Relaxed structures: In2SeS

One point defect at a time was put into In2SeS: Se vacancy (site 1 of 2); In vacancy (site 2 of 4); S interstitial. The perfect cell has 48 atoms. Its lattice was held, and the atoms relaxed.

In2SeS (P63mc), relaxed in r2SCAN+D3(BJ):
{"group": "P6_3mc", "cell": {"a": 3.949, "c": 33.163}, "sites": [["In", "2a", 0, 0, 0.039], ["In", "2a", 0, 0, 0.455], ["In", "2b", "1/3", "2/3", 0.7128], ["In", "2b", "1/3", "2/3", 0.7969], ["S", "2a", 0, 0, 0.3306], ["S", "2b", "1/3", "2/3", 0.9213], ["Se", "2a", 0, 0, 0.1735], ["Se", "2b", "1/3", "2/3", 0.0784]]}

In2SeS (P63mc), relaxed in rVV10:
{"group": "P6_3mc", "cell": {"a": 4.031, "c": 32.982}, "sites": [["In", "2a", 0, 0, 0.0459], ["In", "2a", 0, 0, 0.4599], ["In", "2b", "1/3", "2/3", 0.2023], ["In", "2b", "1/3", "2/3", 0.2883], ["S", "2a", 0, 0, 0.168], ["S", "2b", "1/3", "2/3", 0.0801], ["Se", "2a", 0, 0, 0.3286], ["Se", "2b", "1/3", "2/3", 0.9195]]}

A neutral Se vacancy (site 1 of 2) in In2SeS (P63mc), 48-atom cell, relaxed in r2SCAN+D3(BJ):
{"group": "P31m", "cell": {"a": 6.839, "c": 33.163}, "sites": [["In", "1a", 0, 0, 0.0465], ["In", "1a", 0, 0, 0.4593], ["In", "1a", 0, 0, 0.5432], ["In", "1a", 0, 0, 0.9622], ["In", "2b", "1/3", "2/3", 0.0459], ["In", "2b", "1/3", "2/3", 0.4577], ["In", "2b", "1/3", "2/3", 0.542], ["In", "2b", "1/3", "2/3", 0.9617], ["In", "3c", 0, 0.3333, 0.7864], ["In", "3c", 0, 0.3333, 0.7022], ["In", "3c", 0, 0.6783, 0.2063], ["In", "3c", 0, 0.7166, 0.2914], ["S", "1a", 0, 0, 0.1681], ["S", "1a", 0, 0, 0.6683], ["S", "2b", "1/3", "2/3", 0.1749], ["S", "2b", "1/3", "2/3", 0.6684], ["S", "3c", 0, 0.3348, 0.5761], ["S", "3c", 0, 0.6655, 0.0798], ["Se", "1a", 0, 0, 0.8257], ["Se", "2b", "1/3", "2/3", 0.3253], ["Se", "2b", "1/3", "2/3", 0.8257], ["Se", "3c", 0, 0.3304, 0.4187], ["Se", "3c", 0, 0.6673, 0.9224]]}

A neutral Se vacancy (site 1 of 2) in In2SeS (P63mc), 48-atom cell, relaxed in rVV10:
{"group": "P31m", "cell": {"a": 6.982, "c": 32.982}, "sites": [["In", "1a", 0, 0, 0.0475], ["In", "1a", 0, 0, 0.4584], ["In", "1a", 0, 0, 0.5443], ["In", "1a", 0, 0, 0.9612], ["In", "2b", "1/3", "2/3", 0.0468], ["In", "2b", "1/3", "2/3", 0.4566], ["In", "2b", "1/3", "2/3", 0.5429], ["In", "2b", "1/3", "2/3", 0.9607], ["In", "3c", 0, 0.3332, 0.7876], ["In", "3c", 0, 0.3333, 0.7014], ["In", "3c", 0, 0.6773, 0.2052], ["In", "3c", 0, 0.7161, 0.2925], ["S", "1a", 0, 0, 0.1667], ["S", "1a", 0, 0, 0.6669], ["S", "2b", "1/3", "2/3", 0.173], ["S", "2b", "1/3", "2/3", 0.667], ["S", "3c", 0, 0.335, 0.5777], ["S", "3c", 0, 0.6653, 0.0813], ["Se", "1a", 0, 0, 0.828], ["Se", "2b", "1/3", "2/3", 0.3276], ["Se", "2b", "1/3", "2/3", 0.8279], ["Se", "3c", 0, 0.33, 0.4167], ["Se", "3c", 0, 0.6674, 0.9203]]}

A neutral In vacancy (site 2 of 4) in In2SeS (P63mc), 48-atom cell, spin-polarized, relaxed in r2SCAN+D3(BJ):
{"group": "P31m", "cell": {"a": 6.839, "c": 33.163}, "sites": [["In", "1a", 0, 0, 0.0452], ["In", "1a", 0, 0, 0.5812], ["In", "1a", 0, 0, 0.9609], ["In", "2b", "1/3", "2/3", 0.0453], ["In", "2b", "1/3", "2/3", 0.4508], ["In", "2b", "1/3", "2/3", 0.5361], ["In", "2b", "1/3", "2/3", 0.961], ["In", "3c", 0, 0.3313, 0.7856], ["In", "3c", 0, 0.339, 0.7014], ["In", "3c", 0, 0.6658, 0.2045], ["In", "3c", 0, 0.6659, 0.2887], ["S", "1a", 0, 0, 0.1706], ["S", "1a", 0, 0, 0.6674], ["S", "2b", "1/3", "2/3", 0.1702], ["S", "2b", "1/3", "2/3", 0.6673], ["S", "3c", 0, 0.3541, 0.5782], ["S", "3c", 0, 0.6668, 0.0786], ["Se", "1a", 0, 0, 0.3273], ["Se", "1a", 0, 0, 0.8253], ["Se", "2b", "1/3", "2/3", 0.3281], ["Se", "2b", "1/3", "2/3", 0.8244], ["Se", "3c", 0, 0.2913, 0.4253], ["Se", "3c", 0, 0.6665, 0.9213]]}

A neutral In vacancy (site 2 of 4) in In2SeS (P63mc), 48-atom cell, spin-polarized, relaxed in rVV10:
{"group": "P31m", "cell": {"a": 6.982, "c": 32.982}, "sites": [["In", "1a", 0, 0, 0.0464], ["In", "1a", 0, 0, 0.5798], ["In", "1a", 0, 0, 0.9602], ["In", "2b", "1/3", "2/3", 0.0464], ["In", "2b", "1/3", "2/3", 0.4472], ["In", "2b", "1/3", "2/3", 0.5349], ["In", "2b", "1/3", "2/3", 0.9602], ["In", "3c", 0, 0.3324, 0.7871], ["In", "3c", 0, 0.3409, 0.7008], ["In", "3c", 0, 0.6659, 0.2042], ["In", "3c", 0, 0.6663, 0.2904], ["S", "1a", 0, 0, 0.1697], ["S", "1a", 0, 0, 0.6672], ["S", "2b", "1/3", "2/3", 0.1693], ["S", "2b", "1/3", "2/3", 0.6657], ["S", "3c", 0, 0.3537, 0.5779], ["S", "3c", 0, 0.6667, 0.0804], ["Se", "1a", 0, 0, 0.3301], ["Se", "1a", 0, 0, 0.8275], ["Se", "2b", "1/3", "2/3", 0.3306], ["Se", "2b", "1/3", "2/3", 0.8271], ["Se", "3c", 0, 0.2853, 0.4234], ["Se", "3c", 0, 0.6666, 0.9195]]}

A neutral S interstitial in In2SeS (P63mc), 48-atom cell, relaxed in r2SCAN+D3(BJ):
49
Lattice="5.9229 -3.4196 0 -5.9229 -3.4196 0 0 0 -33.1626" pbc="T T T"
In -5.894 -3.435 -31.798
In -1.945 -3.436 -31.798
In 2.004 -3.435 -31.799
Se -1.945 -5.715 -30.495
Se -3.92 -2.295 -30.496
Se 0.03 -2.296 -30.496
Se -1.991 -3.455 -27.405
Se 1.968 -3.456 -27.384
Se -0.011 -0.046 -27.405
In -0.02 -4.604 -26.113
In -1.978 -1.183 -26.09
In 1.963 -1.171 -26.09
In -0.024 -4.606 -23.333
In -1.988 -1.185 -23.303
In 1.957 -1.178 -23.303
S -1.982 -3.467 -22.188
S 1.944 -3.47 -22.221
S -0.016 -0.032 -22.188
S 3.811 -4.525 -19.357
S 1.964 -1.325 -19.357
S 0.031 -4.574 -18.93
In -2.136 -3.384 -18.3
In -0.021 -0.207 -18.3
In 2.065 -3.4 -17.799
In -2.392 -3.155 -15.543
In 0.049 -0.544 -15.543
Se -0.267 -4.746 -15.311
In 2.314 -3.257 -14.888
Se -3.933 -4.303 -13.831
Se -1.716 -1.304 -13.831
S 0.588 -4.253 -13.323
Se -5.858 -3.409 -10.706
Se -1.904 -3.418 -10.706
Se 2.066 -3.4 -10.663
In -1.877 -5.676 -9.371
In -3.876 -2.287 -9.402
In 0.059 -2.262 -9.402
In -1.906 -5.693 -6.591
In -3.888 -2.279 -6.616
In 0.059 -2.277 -6.616
S -5.855 -3.421 -5.488
S -1.913 -3.409 -5.488
S 2.034 -3.418 -5.5
S -1.937 -5.711 -2.533
S -3.911 -2.291 -2.532
S 0.038 -2.291 -2.532
In -5.886 -3.431 -1.42
In -1.937 -3.431 -1.42
In 2.012 -3.431 -1.42

A neutral S interstitial in In2SeS (P63mc), 48-atom cell, relaxed in rVV10:
49
Lattice="6.0464 -3.4909 0 -6.0464 -3.4909 0 0 0 -32.9819" pbc="T T T"
In -6.017 -3.507 -31.59
In -1.986 -3.508 -31.59
In 2.046 -3.507 -31.59
Se -4.002 -2.343 -30.261
Se 0.03 -2.344 -30.261
Se 4.061 -2.344 -30.259
Se -2.031 -3.526 -27.323
Se 2.01 -3.527 -27.302
Se -0.009 -0.046 -27.323
In -0.019 -4.699 -26.005
In -2.018 -1.207 -25.983
In 2.006 -1.195 -25.983
In -0.025 -4.702 -23.179
In -2.033 -1.21 -23.15
In 1.995 -1.206 -23.15
S 1.981 -3.544 -22.055
S -2.025 -3.541 -22.023
S -0.019 -0.033 -22.023
S 3.87 -4.622 -19.29
S 1.992 -1.37 -19.29
S 0.027 -4.672 -18.906
In -2.182 -3.469 -18.255
In -0.035 -0.205 -18.255
In 2.082 -3.486 -17.684
In -2.446 -3.217 -15.444
In 0.051 -0.56 -15.444
Se -0.277 -4.848 -15.242
In 2.38 -3.314 -14.718
Se -4.015 -4.372 -13.678
Se -1.734 -1.342 -13.678
S 0.586 -4.35 -13.206
Se -5.975 -3.472 -10.723
Se -1.934 -3.489 -10.723
Se 2.121 -3.464 -10.649
In -3.946 -2.34 -9.386
In 0.061 -2.298 -9.386
In -1.898 -5.784 -9.344
In -3.968 -2.329 -6.554
In 0.059 -2.322 -6.554
In -1.942 -5.809 -6.519
S -5.974 -3.493 -5.408
S -1.952 -3.477 -5.408
S 2.076 -3.489 -5.428
S -1.976 -5.829 -2.564
S -3.991 -2.337 -2.562
S 0.041 -2.338 -2.562
In -6.006 -3.501 -1.439
In -1.976 -3.501 -1.439
In 2.056 -3.501 -1.438
